Relaxed structures: AuAg2

In AuAg2, a fraction x of the Au atoms was replaced by Cu. Every composition used one cell of 12 atoms with 4 of these sites, and the atoms and the lattice relaxed.

AuAg2 (C2/m), relaxed in r2SCAN (our DFT code):
{"group": "C2/m", "cell": {"a": 5.068, "b": 8.64, "c": 2.888, "beta": 124.73}, "sites": [["Ag", "4g", 0, 0.3333, 0], ["Au", "2a", 0, 0, 0]]}

AuAg2 (C2/m), relaxed in PBEsol (our DFT code):
{"group": "C2/m", "cell": {"a": 4.994, "b": 8.569, "c": 2.857, "beta": 124.88}, "sites": [["Ag", "4g", 0, 0.3333, 0], ["Au", "2a", 0, 0, 0]]}

AuAg2 (C2/m), relaxed in SOGGA (VASP):
{"group": "C2/m", "cell": {"a": 4.965, "b": 8.528, "c": 2.841, "beta": 124.89}, "sites": [["Ag", "4g", 0, 0.3333, 0], ["Au", "2a", 0, 0, 0]]}

AuAg2 (C2/m), relaxed in r2SCAN+D3(BJ)+SOC (our DFT code):
{"group": "C2/m", "cell": {"a": 5.022, "b": 8.572, "c": 2.856, "beta": 124.63}, "sites": [["Ag", "4g", 0, 0.3334, 0], ["Au", "2a", 0, 0, 0]]}

AuAg2 (C2/m), relaxed in HSE06 (our DFT code):
{"group": "C2/m", "cell": {"a": 5.103, "b": 8.663, "c": 2.899, "beta": 124.54}, "sites": [["Ag", "4g", 0, 0.3337, 0], ["Au", "2a", 0, 0, 0]]}

AuAg2 (C2/m), relaxed in HISS (our DFT code):
{"group": "C2/m", "cell": {"a": 5.106, "b": 8.657, "c": 2.895, "beta": 124.47}, "sites": [["Ag", "4g", 0, 0.3338, 0], ["Au", "2a", 0, 0, 0]]}

CuAu3Ag8 (C2/m), relaxed in PBEsol (our DFT code):
{"group": "C2/m", "cell": {"a": 9.41, "b": 8.502, "c": 4.956, "beta": 99.21}, "sites": [["Ag", "4g", 0, 0.3292, 0], ["Ag", "4h", 0, 0.164, 0.5], ["Ag", "8j", 0.247, 0.165, 0.2498], ["Au", "2d", 0, 0.5, 0.5], ["Au", "4i", 0.2452, 0, 0.7571], ["Cu", "2a", 0, 0, 0]]}

CuAu3Ag8 (C2/m), relaxed in SOGGA (VASP):
{"group": "C2/m", "cell": {"a": 9.363, "b": 8.459, "c": 4.926, "beta": 99.2}, "sites": [["Ag", "4g", 0, 0.3294, 0], ["Ag", "4h", 0, 0.164, 0.5], ["Ag", "8j", 0.2471, 0.165, 0.2498], ["Au", "2d", 0, 0.5, 0.5], ["Au", "4i", 0.2455, 0, 0.7567], ["Cu", "2a", 0, 0, 0]]}

CuAu3Ag8 (C2/m), relaxed in r2SCAN+D3(BJ)+SOC (our DFT code):
{"group": "C2/m", "cell": {"a": 9.42, "b": 8.498, "c": 4.985, "beta": 98.8}, "sites": [["Ag", "4g", 0, 0.3291, 0], ["Ag", "4h", 0, 0.164, 0.5], ["Ag", "8j", 0.2469, 0.1648, 0.2496], ["Au", "2d", 0, 0.5, 0.5], ["Au", "4i", 0.2446, 0, 0.7574], ["Cu", "2a", 0, 0, 0]]}

CuAuAg4 (C2/m), relaxed in r2SCAN (our DFT code):
{"group": "C2/m", "cell": {"a": 4.983, "b": 8.526, "c": 4.956, "beta": 110.58}, "sites": [["Ag", "4g", 0, 0.3324, 0], ["Ag", "4h", 0, 0.163, 0.5], ["Au", "2d", 0, 0.5, 0.5], ["Cu", "2a", 0, 0, 0]]}

CuAuAg4 (C2/m), relaxed in PBEsol (our DFT code):
{"group": "C2/m", "cell": {"a": 4.914, "b": 8.447, "c": 4.899, "beta": 110.28}, "sites": [["Ag", "4g", 0, 0.3327, 0], ["Ag", "4h", 0, 0.1634, 0.5], ["Au", "2d", 0, 0.5, 0.5], ["Cu", "2a", 0, 0, 0]]}

CuAuAg4 (C2/m), relaxed in SOGGA (VASP):
{"group": "C2/m", "cell": {"a": 4.885, "b": 8.407, "c": 4.875, "beta": 110.3}, "sites": [["Ag", "4g", 0, 0.3328, 0], ["Ag", "4h", 0, 0.1635, 0.5], ["Au", "2d", 0, 0.5, 0.5], ["Cu", "2a", 0, 0, 0]]}

CuAuAg4 (C2/m), relaxed in r2SCAN+D3(BJ)+SOC (our DFT code):
{"group": "C2/m", "cell": {"a": 4.938, "b": 8.455, "c": 4.915, "beta": 110.63}, "sites": [["Ag", "4g", 0, 0.3325, 0], ["Ag", "4h", 0, 0.1632, 0.5], ["Au", "2d", 0, 0.5, 0.5], ["Cu", "2a", 0, 0, 0]]}

CuAuAg4 (C2/m), relaxed in HSE06 (our DFT code):
{"group": "C2/m", "cell": {"a": 5.021, "b": 8.57, "c": 5.006, "beta": 110.52}, "sites": [["Ag", "4g", 0, 0.3332, 0], ["Ag", "4h", 0, 0.1636, 0.5], ["Au", "2d", 0, 0.5, 0.5], ["Cu", "2a", 0, 0, 0]]}

CuAuAg4 (C2/m), relaxed in HISS (our DFT code):
{"group": "C2/m", "cell": {"a": 5.022, "b": 8.568, "c": 5.01, "beta": 110.57}, "sites": [["Ag", "4g", 0, 0.3333, 0], ["Ag", "4h", 0, 0.1637, 0.5], ["Au", "2d", 0, 0.5, 0.5], ["Cu", "2a", 0, 0, 0]]}

Cu3AuAg8 (C2/m), relaxed in PBEsol (our DFT code):
{"group": "C2/m", "cell": {"a": 9.285, "b": 8.393, "c": 4.832, "beta": 100.21}, "sites": [["Ag", "4g", 0, 0.1597, 0], ["Ag", "4h", 0, 0.3327, 0.5], ["Ag", "8j", 0.2463, 0.1644, 0.7466], ["Au", "2b", 0, 0.5, 0], ["Cu", "2c", 0, 0, 0.5], ["Cu", "4i", 0.2477, 0, 0.2519]]}

Cu3AuAg8 (C2/m), relaxed in SOGGA (VASP):
{"group": "C2/m", "cell": {"a": 9.24, "b": 8.353, "c": 4.807, "beta": 100.16}, "sites": [["Ag", "4g", 0, 0.1599, 0], ["Ag", "4h", 0, 0.3326, 0.5], ["Ag", "8j", 0.2465, 0.1645, 0.7469], ["Au", "2b", 0, 0.5, 0], ["Cu", "2c", 0, 0, 0.5], ["Cu", "4i", 0.248, 0, 0.2519]]}

Cu3AuAg8 (C2/m), relaxed in r2SCAN+D3(BJ)+SOC (our DFT code):
{"group": "C2/m", "cell": {"a": 9.292, "b": 8.412, "c": 4.841, "beta": 100.15}, "sites": [["Ag", "4g", 0, 0.1594, 0], ["Ag", "4h", 0, 0.3327, 0.5], ["Ag", "8j", 0.2462, 0.1643, 0.7463], ["Au", "2b", 0, 0.5, 0], ["Cu", "2c", 0, 0, 0.5], ["Cu", "4i", 0.2475, 0, 0.2517]]}

CuAg2 (Fmmm), relaxed in r2SCAN (our DFT code) (doubtful: the cells may differ in a second way, such as a distortion that only some of them made, so their differences needn't come from the stated change):
{"group": "Fmmm", "cell": {"a": 4.006, "b": 4.054, "c": 11.352}, "sites": [["Ag", "8i", 0, 0, 0.3433], ["Cu", "4a", 0, 0, 0]]}

CuAg2 (Fmmm), relaxed in PBEsol (our DFT code) (doubtful: the cells may differ in a second way, such as a distortion that only some of them made, so their differences needn't come from the stated change):
{"group": "Fmmm", "cell": {"a": 3.99, "b": 4.008, "c": 11.193}, "sites": [["Ag", "8i", 0, 0, 0.3427], ["Cu", "4a", 0, 0, 0]]}

CuAg2 (Fmmm), relaxed in SOGGA (VASP) (doubtful: the cells may differ in a second way, such as a distortion that only some of them made, so their differences needn't come from the stated change):
{"group": "Fmmm", "cell": {"a": 3.975, "b": 3.987, "c": 11.141}, "sites": [["Ag", "8i", 0, 0, 0.3424], ["Cu", "4a", 0, 0, 0]]}

CuAg2 (Fmmm), relaxed in r2SCAN+D3(BJ)+SOC (our DFT code) (doubtful: the cells may differ in a second way, such as a distortion that only some of them made, so their differences needn't come from the stated change):
{"group": "Fmmm", "cell": {"a": 3.98, "b": 4.021, "c": 11.229}, "sites": [["Ag", "8i", 0, 0, 0.343], ["Cu", "4a", 0, 0, 0]]}

CuAg2 (Fmmm), relaxed in HSE06 (our DFT code) (doubtful: the cells may differ in a second way, such as a distortion that only some of them made, so their differences needn't come from the stated change):
{"group": "Fmmm", "cell": {"a": 4.033, "b": 4.101, "c": 11.509}, "sites": [["Ag", "8i", 0, 0, 0.3425], ["Cu", "4a", 0, 0, 0]]}

CuAg2 (Fmmm), relaxed in HISS (our DFT code) (doubtful: the cells may differ in a second way, such as a distortion that only some of them made, so their differences needn't come from the stated change):
{"group": "Fmmm", "cell": {"a": 4.035, "b": 4.108, "c": 11.493}, "sites": [["Ag", "8i", 0, 0, 0.3424], ["Cu", "4a", 0, 0, 0]]}
